Relaxed structures: TaSiGe

In TaSiGe, every Ge atom was replaced by Al or As. Each began in the structure of TaSiGe, and the atoms and the lattice relaxed within its symmetry.

TaSiGe (P3112), relaxed in rev-vdW-DF2 (VASP):
{"group": "P3_112", "cell": {"a": 4.903, "c": 6.694}, "sites": [["Ge", "3a", 0.1628, 0.3257, "2/3"], ["Si", "3a", 0.3231, 0.1615, 0], ["Ta", "3a", 0.5029, 0.0057, "2/3"]]}

TaAlSi (P3112), relaxed in PBEsol (Quantum ESPRESSO):
{"group": "P3_112", "cell": {"a": 4.857, "c": 6.726}, "sites": [["Al", "3a", 0.1753, 0.3507, "2/3"], ["Si", "3a", 0.3073, 0.1536, 0], ["Ta", "3a", 0.5179, 0.0358, "2/3"]]}

TaAlSi (P3112), relaxed in rev-vdW-DF2 (VASP):
{"group": "P3_112", "cell": {"a": 4.891, "c": 6.759}, "sites": [["Al", "3a", 0.1747, 0.3494, "2/3"], ["Si", "3a", 0.3083, 0.1542, 0], ["Ta", "3a", 0.5176, 0.0352, "2/3"]]}

TaAlSi (P3112), relaxed in mBEEF (VASP):
{"group": "P3_112", "cell": {"a": 4.845, "c": 6.674}, "sites": [["Al", "3a", 0.5097, 0.0194, "2/3"], ["Si", "3a", 0.1811, 0.3623, "2/3"], ["Ta", "3a", 0.2935, 0.1468, 0]]}

TaAlSi (P3112), relaxed in HSE06 (our DFT code):
{"group": "P3_112", "cell": {"a": 4.88, "c": 6.728}, "sites": [["Al", "3a", 0.1744, 0.3487, "2/3"], ["Si", "3a", 0.307, 0.1535, 0], ["Ta", "3a", 0.5187, 0.0374, "2/3"]]}

TaSiAs (P3112), relaxed in r2SCAN (our DFT code):
{"group": "P3_112", "cell": {"a": 4.893, "c": 6.731}, "sites": [["As", "3a", 0.1594, 0.3188, "2/3"], ["Si", "3a", 0.3327, 0.1663, 0], ["Ta", "3a", 0.5009, 0.0017, "2/3"]]}

TaSiAs (P3112), relaxed in PBEsol (Quantum ESPRESSO):
{"group": "P3_112", "cell": {"a": 4.862, "c": 6.729}, "sites": [["As", "3a", 0.1598, 0.3195, "2/3"], ["Si", "3a", 0.3335, 0.1667, 0], ["Ta", "3a", 0.5006, 0.0013, "2/3"]]}

TaSiAs (P3112), relaxed in rev-vdW-DF2 (VASP):
{"group": "P3_112", "cell": {"a": 4.912, "c": 6.77}, "sites": [["As", "3a", 0.1598, 0.3195, "2/3"], ["Si", "3a", 0.3344, 0.1672, 0], ["Ta", "3a", 0.5007, 0.0014, "2/3"]]}

TaSiAs (P3112), relaxed in mBEEF (VASP):
{"group": "P3_112", "cell": {"a": 4.826, "c": 6.705}, "sites": [["As", "3a", 0.1602, 0.3205, "2/3"], ["Si", "3a", 0.334, 0.167, 0], ["Ta", "3a", 0.5007, 0.0013, "2/3"]]}

TaSiAs (P3112), relaxed in HSE06 (our DFT code):
{"group": "P3_112", "cell": {"a": 4.88, "c": 6.713}, "sites": [["As", "3a", 0.1593, 0.3185, "2/3"], ["Si", "3a", 0.3326, 0.1663, 0], ["Ta", "3a", 0.5009, 0.0017, "2/3"]]}
